Computed properties of In6PAs3Sb2 (P3m1)

The starting structure is that of InAs (Fm-3m), with 1/3 of the As replaced by Sb and 1/6 of the As replaced by P in one ordered arrangement.

How was it computed?
PBE: plane-wave DFT (our DFT code), gave the structure
PET-OMat-S: machine-learned potential, relaxed for itself
rSCAN: meta-GGA DFT (GPAW), at the PBE geometry

Computing times, on virtual CPUs of a shared Intel Xeon (Granite Rapids) server
Method | k-points | One run
PBE (our DFT code) | 9×9×2 | 1.7 min on 2 CPUs
rSCAN (GPAW) | 9×9×2 | not given
PET-OMat-S | n/a | under 1 s on 1 CPU
One run is the wall time to compute the 12-atom cell from scratch, at fixed geometry with those k-points, plus any analysis of its bands, orbitals and charges, which differs between methods.

The density of states is a broadened average over interpolated bands, and can be 20% or more from the value at the Fermi level itself. The formation energy's elemental references include orthorhombic P. The k-mesh alone can make changes of about 3% in the density of states, so its trend here is hardly resolved.

Where are the atoms?
The crystal is trigonal (P3m1). Its primitive cell in POSCAR format:
In6PAs3Sb2
1.0
4.0641 0 0
-2.0321 3.5196 0
0 0 21.0547
P As In Sb
1 3 6 2
Direct
0 0 0.4968
0 0 0.997
0.6667 0.3333 0.3389
0.6667 0.3333 0.8351
0.6667 0.3333 0.0709
0 0 0.2658
0.3333 0.6667 0.4208
0.6667 0.3333 0.5651
0 0 0.7611
0.3333 0.6667 0.9161
0.3333 0.6667 0.1682
0.3333 0.6667 0.6644

What does the calculation predict?
Formation energy (eV/atom): PBE gives −0.017, PET-OMat-S gives −0.008
Bulk modulus (GPa): PBE gives 56, PET-OMat-S gives 52
Density of states within 0.4 eV of E_F (states/eV per atom): PBE gives 0.48, rSCAN gives 0.43
Shear modulus (GPa): PBE gives 24, PET-OMat-S gives 18

What is known of its stability?
At 0 K, PET-OMat-S finds no imaginary vibration in a supercell of 48 atoms.